Crystal record: BaTiS2H2 (Pmm2)

BaTiS2H2 was modelled from BaTiSe2H2 (Pmm2; itself made from YSeH by substitution) by replacing Se by S.

The geometry is from PBE (GPAW, 550 eV cutoff) under symmetry constraints. Single-point runs followed with GLLB-SC (GPAW) and PBEsol (VASP). Values from the machine-learned potential PET-OMat-S follow a separate relaxation.

Computing times, on virtual CPUs of a shared server
Method | k-points | One run
PBE (GPAW) | 7×6×4 | 58 s on 2 CPUs
PBEsol (VASP) | 7×6×4 | not given
GLLB-SC (GPAW) | 7×6×4 | 56 s on 2 CPUs
PET-OMat-S | n/a | under 1 s on 1 CPU
One run is the wall time to compute the 6-atom cell from scratch, at fixed geometry with those k-points, plus any analysis of its bands, orbitals and charges, which differs between methods.

The formation energy's elemental references include the S8 molecule.

The crystal is orthorhombic (Pmm2). Its primitive cell in POSCAR format:
BaTiS2H2
1.0
3.6094 0 0
0 3.6797 0
0 0 6.9739
H Ti S Ba
2 1 2 1
Direct
0 0 0.7534
0.5 0 0.1195
0 0 0.0062
0.5 0.5 0.8628
0 0.5 0.2581
0.5 0 0.4999

Ba has 3 H at 2.53 to 2.65 Å.

Property | PBE | GLLB-SC | PET-OMat-S | PBEsol
Band gap (eV) | 0.68 | 1.27 | n/a | 0.60
Formation energy (eV/atom) | −0.919 | n/a | −0.901 | n/a
Volume per atom (Å³) | 15.44 | n/a | 15.58 | n/a
Bulk modulus (GPa) | n/a | n/a | 74 | n/a
Harmonic-mean electron mass (m_e) | 0.535 | 0.619 | n/a | 0.480
Harmonic-mean hole mass (m_e) | 0.32 | 0.38 | n/a | 0.29

In PBE the gap is direct; the valence edge is mainly Ti d and S p; the conduction edge is mainly Ti d.

At 0 K, PET-OMat-S finds no imaginary vibration in a supercell of 24 atoms.